Relaxed structures: SnSiGe2

Hydrostatic pressure was applied to SnSiGe2. The atoms and the lattice relaxed at each pressure.

SnSiGe2 (P3m1), at 1.5 GPa, relaxed in PBE (VASP):
{"group": "P3m1", "cell": {"a": 4.117, "c": 6.835}, "sites": [["Ge", "1a", 0, 0, 0.5217], ["Ge", "1c", "2/3", "1/3", 0.9818], ["Si", "1a", 0, 0, 0.8746], ["Sn", "1c", "2/3", "1/3", 0.3718]]}

SnSiGe2 (P3m1), at 3 GPa, relaxed in PBE (VASP):
{"group": "P3m1", "cell": {"a": 4.085, "c": 6.789}, "sites": [["Ge", "1a", 0, 0, 0.5222], ["Ge", "1c", "2/3", "1/3", 0.9817], ["Si", "1a", 0, 0, 0.875], ["Sn", "1c", "2/3", "1/3", 0.3711]]}

SnSiGe2 (P3m1), at 6 GPa, relaxed in PBE (VASP):
{"group": "P3m1", "cell": {"a": 4.027, "c": 6.713}, "sites": [["Ge", "1a", 0, 0, 0.5232], ["Ge", "1c", "2/3", "1/3", 0.9814], ["Si", "1a", 0, 0, 0.8756], ["Sn", "1c", "2/3", "1/3", 0.3698]]}
